Relaxed structures: TiTaSi4

In TiTaSi4, one Si atom in 20 (site 1 of 4) was replaced by Ge, As or Sb. All runs used one cell of 30 atoms, in which the atoms and the lattice relaxed.

Ge substituting for Si (site 1 of 4) in TiTaSi4 (C2), 1 in 20, relaxed in r2SCAN:
30
Lattice="3.5767 -1.7669 6.8949 -3.5767 1.7669 6.8949 -3.5845 -7.0834 0" pbc="T T T"
Ti -1.789 -3.552 1.456
Si -3.593 -7.077 3.394
Si -1.796 -5.318 3.403
Si -3.573 -3.55 3.394
Si -0.009 -3.545 3.395
Si -1.791 -1.772 3.398
Ta -3.583 -5.313 5.415
Ta -0.024 -5.335 5.398
Ta -3.553 -1.792 5.397
Ta -0.028 -1.751 5.397
Ge 1.786 -3.539 6.145
Si -1.804 -7.088 6.155
Si -5.361 -3.538 6.155
Si -1.776 -3.549 6.169
Si -1.805 0.006 6.169
Si -0.006 -7.08 7.741
Si -3.577 -3.544 7.751
Si -0.018 -3.542 7.819
Si -3.564 -0.001 7.819
Si -0.004 0.001 7.751
Ti -5.371 -5.309 8.336
Ti -1.795 -5.317 8.336
Ti -1.791 -1.772 8.343
Ti 1.784 -1.758 8.351
Si -1.793 -7.075 10.297
Si -3.583 -5.313 10.282
Si -1.789 -3.548 10.298
Si 0.004 -1.765 10.29
Si -1.792 0.004 10.298
Ta -3.565 -7.059 12.293

Ge substituting for Si (site 1 of 4) in TiTaSi4 (C2), 1 in 20, relaxed in PBEsol:
30
Lattice="3.5716 -1.764 6.8133 -3.5716 1.764 6.8133 -3.5798 -7.0726 0" pbc="T T T"
Ti -1.786 -3.546 1.42
Si -3.588 -7.066 3.347
Si -3.568 -3.544 3.347
Si -1.794 -5.31 3.359
Si -0.009 -3.54 3.35
Si -1.788 -1.769 3.353
Ta -0.025 -5.328 5.346
Ta -3.546 -1.789 5.345
Ta -0.031 -1.749 5.345
Ta -3.578 -5.305 5.36
Si -1.804 -7.079 6.068
Si -5.352 -3.531 6.068
Si -1.775 -3.545 6.082
Ge 1.783 -3.533 6.051
Si -1.802 0.007 6.082
Si -0.007 -7.069 7.678
Si -3.572 -3.539 7.69
Si -0.004 0.001 7.69
Si -0.017 -3.537 7.753
Si -3.56 -0.001 7.753
Ti -5.363 -5.301 8.223
Ti -1.793 -5.309 8.223
Ti -1.788 -1.769 8.231
Ti 1.781 -1.756 8.233
Si -1.791 -7.065 10.172
Si -3.578 -5.305 10.154
Si -1.787 -3.543 10.176
Si 0.004 -1.762 10.164
Si -1.79 0.005 10.176
Ta -3.559 -7.047 12.16

As substituting for Si (site 1 of 4) in TiTaSi4 (C2), 1 in 20, relaxed in r2SCAN:
30
Lattice="3.5652 -1.77 6.9417 -3.5652 1.77 6.9417 -3.5664 -7.0827 0" pbc="T T T"
Ti -1.78 -3.543 1.473
Si -3.578 -7.072 3.419
Si -1.784 -5.323 3.421
Si -3.554 -3.553 3.419
Si -0.004 -3.549 3.405
Si -1.783 -1.771 3.424
Ta -3.566 -5.312 5.445
Ta -0.006 -5.333 5.408
Ta -3.551 -1.789 5.408
Ta -0.015 -1.753 5.408
Si -1.788 -7.083 6.181
Si -5.344 -3.541 6.181
Si -1.748 -3.547 6.219
As 1.782 -3.541 6.238
Si -1.818 0.005 6.219
Si -0.001 -7.082 7.774
Si -3.565 -3.542 7.781
Si -0.001 0 7.781
Si -0.035 -3.546 7.983
Si -3.531 0.005 7.983
Ti -5.345 -5.299 8.392
Ti -1.787 -5.326 8.392
Ti -1.783 -1.771 8.387
Ti 1.78 -1.769 8.415
Si -3.566 -5.312 10.346
Si -1.779 -3.547 10.345
Si 0.004 -1.762 10.347
Si -1.787 0.005 10.345
Si -1.783 -7.072 10.363
Ta -3.561 -7.061 12.35

As substituting for Si (site 1 of 4) in TiTaSi4 (C2), 1 in 20, relaxed in PBEsol:
30
Lattice="3.5626 -1.7656 6.848 -3.5626 1.7656 6.848 -3.5684 -7.074 0" pbc="T T T"
Ti -1.779 -3.536 1.428
Si -3.578 -7.063 3.365
Si -1.786 -5.314 3.371
Si -3.557 -3.549 3.365
Si -0.006 -3.544 3.355
Si -1.783 -1.769 3.373
Ta -3.567 -5.306 5.38
Ta -0.011 -5.324 5.353
Ta -3.55 -1.786 5.35
Ta -0.016 -1.752 5.35
Si -1.792 -7.075 6.087
Si -5.342 -3.537 6.087
Si -1.754 -3.543 6.12
As 1.78 -3.535 6.133
Si -1.812 0.004 6.12
Si -0.005 -7.072 7.703
Si -3.565 -3.538 7.71
Si -0.001 -0.001 7.71
Si -0.038 -3.542 7.888
Si -3.528 0.004 7.888
Ti -5.343 -5.294 8.263
Ti -1.792 -5.318 8.263
Ti -1.783 -1.769 8.262
Ti 1.776 -1.768 8.276
Si -1.786 -7.064 10.219
Si -3.567 -5.306 10.203
Si -1.781 -3.543 10.207
Si 0.003 -1.76 10.203
Si -1.785 0.005 10.207
Ta -3.561 -7.054 12.201

Sb substituting for Si (site 1 of 4) in TiTaSi4 (C2), 1 in 20, relaxed in r2SCAN:
30
Lattice="3.5815 -1.7805 7.0024 -3.5815 1.7805 7.0024 -3.5847 -7.1285 0" pbc="T T T"
Ti -1.783 -3.596 1.504
Si -3.606 -7.099 3.443
Si -1.8 -5.365 3.435
Si -3.562 -3.594 3.443
Si -0.015 -3.579 3.444
Si -1.792 -1.782 3.431
Ta -0.066 -5.437 5.41
Ta -3.5 -1.863 5.423
Ta -0.084 -1.702 5.423
Ta -3.584 -5.347 5.497
Si -1.822 -7.144 6.224
Si -5.346 -3.55 6.224
Si -1.714 -3.589 6.303
Sb 1.79 -3.563 6.261
Si -1.869 0.024 6.303
Si -0.003 -7.127 7.783
Si -3.568 -3.566 7.822
Si -0.015 0.001 7.822
Si -0.057 -3.577 8.208
Si -3.527 0.012 8.208
Ti -1.794 -5.377 8.448
Ti -5.374 -5.316 8.448
Ti -1.792 -1.782 8.482
Ti 1.781 -1.749 8.506
Si -1.786 -7.109 10.438
Si -3.584 -5.347 10.395
Si -1.785 -3.584 10.442
Si 0.014 -1.767 10.447
Si -1.798 0.019 10.442
Ta -3.52 -7.036 12.413

Sb substituting for Si (site 1 of 4) in TiTaSi4 (C2), 1 in 20, relaxed in PBEsol:
30
Lattice="3.5799 -1.7763 6.9027 -3.5799 1.7763 6.9027 -3.5862 -7.1178 0" pbc="T T T"
Ti -1.781 -3.589 1.453
Si -3.608 -7.089 3.386
Si -1.802 -5.357 3.381
Si -3.562 -3.589 3.386
Si -0.02 -3.575 3.396
Si -1.792 -1.78 3.372
Ta -0.076 -5.434 5.354
Ta -3.585 -5.339 5.427
Ta -3.486 -1.859 5.365
Ta -0.098 -1.701 5.365
Si -1.831 -7.141 6.128
Sb 1.788 -3.556 6.134
Si -5.339 -3.537 6.128
Si -1.723 -3.589 6.2
Si -1.861 0.029 6.2
Si -0.005 -7.115 7.705
Si -3.567 -3.563 7.755
Si -0.017 0.003 7.755
Si -0.055 -3.569 8.082
Si -3.529 0.009 8.082
Ti -1.795 -5.367 8.314
Ti -5.375 -5.311 8.314
Ti -1.792 -1.78 8.356
Ti 1.778 -1.747 8.356
Si -3.585 -5.339 10.241
Si -1.788 -7.097 10.284
Si -1.785 -3.583 10.303
Si 0.016 -1.762 10.298
Si -1.799 0.023 10.303
Ta -3.514 -7.02 12.257
